Orthorhombic Sr2Co5B4 from first principles

The starting structure is that of Sr2Rh5B4 (Fmmm), with Rh replaced by Co.

VASP relaxed the atoms and the lattice in PBE, with PBE PAW potentials (B, Co, Sr_sv), a 520 eV cutoff, Gaussian smearing of 0.1 eV and 6×6×6 k-points along the computed cell's own vectors. The spins are collinear and spin–orbit coupling is left out, so no moment has an orbital part. An atom's moment is the part within a sphere round it, so the atoms' moments needn't add up to the cell's.

Computing times, on virtual CPUs of a shared server
Method | k-points | Work | Runs | Total CPU time
PBE (VASP) | 6×6×6 | 1 cell of 11 atoms, relaxed | 6 | 4.2 h
A total includes any relaxation, mostly from another method's geometry, and further runs for band edges, spin states, other properties or references, whose cells and meshes can differ.

The PBE formation energy is against the pure elements, each relaxed by the same method, and has no fitted corrections. In a test on known compounds, such values lay typically 0.05 eV per atom from measured enthalpies, and over 0.18 in one case of ten. It doesn't show whether the crystal is stable against other compounds.

Property | Method and value
Net spin moment of the 11-atom cell | PBE gives 0.00 μB
Formation energy | PBE gives −0.224 eV/atom
Volume | PBE gives 12.21 Å³ per atom

In PBE the state given has no atom with a moment of 0.1 μB or more, and no gap or one of under 0.1 eV. Its spins started with sizes of 2.5 μB on Co. The crystal was first relaxed from a start with parallel spins, and two other patterns of signs were then tried at that geometry. Both ended with much the same moments as the first. An order that wasn't tried may lie lower. The relaxation kept the symmetry of the atoms and their starting spins. Any distortions of under 0.02 Å were then averaged out.

The crystal is orthorhombic (Fmmm). Its 11-atom cell in POSCAR format:
Sr2Co5B4
1.0
0 4.8802 5.2795
2.6073 0 5.2795
2.6073 4.8802 0
B Co Sr
4 5 2
Direct
0.7933 0.4585 0.5415
0.2067 0.5415 0.4585
0.5415 0.2067 0.7933
0.4585 0.7933 0.2067
0.5 0.5 0.5
0.5 0.5 0
0 0 0.5
0.75 0.75 0.75
0.25 0.25 0.25
0.8532 0.8532 0.1468
0.1468 0.1468 0.8532

Spin moments in μB, in the same order of atoms:
PBE: 0.00 0.00 0.00 0.00 0.00 0.00 0.00 0.00 0.00 0.00 0.00